Relaxed structures: Co2Ni2GeSi3

Films of Co2Ni2GeSi3 with (110) faces were cut to different thicknesses. Each has the bulk's composition, and bare surfaces. Indices refer to the conventional cell of the ordered crystal (Fmm2). On the tetragonal axes of the simpler crystal in which Si and Ge aren't told apart, (110) is of the type {110}. The in-plane lattice was held at the bulk's, and all atoms relaxed.

The (110) surface of Co2Ni2GeSi3 (Fmm2), 4.4 Å film, spin-polarized, relaxed in PBEsol:
16
Lattice="9.4494 0 0 0 4.4223 0 0 0 15.193" pbc="T T F"
Ge 0.754 2.635 6.21
Ni 3.175 2.635 6.435
Si 5.472 2.635 6.473
Ni 7.817 2.635 6.459
Si 3.988 0.424 6.589
Si 8.665 0.424 6.58
Co 1.618 0.424 6.659
Co 6.308 0.424 6.769
Co 1.583 2.635 8.424
Co 6.343 2.635 8.534
Si 3.94 2.635 8.613
Si 8.713 2.635 8.604
Si 0.748 0.424 8.72
Ni 3.092 0.424 8.734
Ni 7.9 0.424 8.758
Ge 5.479 0.424 8.983

The (110) surface of Co2Ni2GeSi3 (Fmm2), 6.6 Å film, spin-polarized, relaxed in PBEsol:
24
Lattice="9.4494 0 0 0 4.4223 0 0 0 17.386" pbc="T T F"
Ge 0.779 2.72 6.354
Si 3.978 0.512 6.471
Si 8.683 0.51 6.506
Si 5.495 2.721 6.495
Co 6.329 0.504 6.606
Ni 3.172 2.722 6.55
Ni 7.828 2.719 6.558
Co 1.614 0.506 6.665
Si 0.718 0.565 8.693
Ni 3.105 0.565 8.693
Ge 5.443 0.565 8.693
Ni 7.873 0.565 8.693
Co 1.556 2.777 8.693
Si 3.944 2.777 8.693
Co 6.306 2.777 8.693
Si 8.693 2.777 8.693
Co 1.614 0.625 10.721
Co 6.329 0.627 10.78
Ni 3.172 2.831 10.836
Ni 7.828 2.834 10.828
Si 3.978 0.619 10.915
Si 8.683 0.62 10.88
Si 5.495 2.832 10.891
Ge 0.779 2.833 11.032

The (110) surface of Co2Ni2GeSi3 (Fmm2), 8.8 Å film, spin-polarized, relaxed in PBEsol:
32
Lattice="9.4494 0 0 0 4.4223 0 0 0 19.579" pbc="T T F"
Ge 0.786 2.848 6.259
Ni 3.177 2.852 6.444
Si 5.499 2.851 6.437
Ni 7.828 2.855 6.437
Si 3.965 0.64 6.547
Si 8.662 0.642 6.578
Co 1.629 0.638 6.707
Co 6.337 0.643 6.675
Co 1.575 2.835 8.546
Si 8.684 2.846 8.546
Si 3.95 2.84 8.576
Co 6.31 2.833 8.599
Si 0.747 0.647 8.756
Ge 5.47 0.635 8.796
Ni 3.096 0.625 8.853
Ni 7.88 0.629 8.851
Ni 3.155 2.996 10.727
Ni 7.82 3 10.726
Ge 0.745 2.99 10.783
Si 5.471 2.978 10.823
Co 1.585 0.792 10.98
Si 3.96 0.779 11.033
Co 6.3 0.789 11.032
Si 8.675 0.785 11.003
Co 1.612 2.982 12.904
Co 6.354 2.987 12.872
Si 3.937 2.983 13
Si 8.69 2.985 13.032
Si 0.775 0.774 13.142
Ni 3.104 0.77 13.142
Ni 7.902 0.772 13.135
Ge 5.511 0.776 13.32

The (110) surface of Co2Ni2GeSi3 (Fmm2), 11.0 Å film, spin-polarized, relaxed in PBEsol:
40
Lattice="9.4494 0 0 0 4.4223 0 0 0 21.772" pbc="T T F"
Ge 0.786 2.845 6.335
Si 3.972 0.63 6.502
Si 8.676 0.647 6.533
Ni 3.178 2.847 6.517
Si 5.504 2.852 6.502
Ni 7.822 2.871 6.526
Co 6.335 0.659 6.614
Co 1.625 0.637 6.674
Co 1.582 2.729 8.644
Si 8.685 2.758 8.64
Ge 5.466 0.516 8.708
Si 0.741 0.55 8.714
Si 3.94 2.749 8.664
Co 6.322 2.704 8.71
Ni 3.093 0.521 8.763
Ni 7.878 0.522 8.754
Co 1.585 0.848 10.886
Si 3.958 0.848 10.886
Co 6.314 0.848 10.886
Si 8.682 0.848 10.886
Ge 0.765 3.059 10.886
Ni 3.158 3.059 10.886
Si 5.492 3.059 10.886
Ni 7.825 3.059 10.886
Ni 3.093 1.175 13.009
Ni 7.878 1.174 13.018
Si 0.741 1.146 13.058
Ge 5.466 1.181 13.064
Co 1.582 3.389 13.128
Si 3.94 3.37 13.108
Co 6.322 3.414 13.062
Si 8.685 3.361 13.132
Co 1.625 1.06 15.098
Co 6.335 1.037 15.158
Si 8.676 1.049 15.239
Ni 7.822 3.247 15.246
Si 3.972 1.066 15.27
Ni 3.178 3.272 15.255
Si 5.504 3.266 15.27
Ge 0.786 3.274 15.437
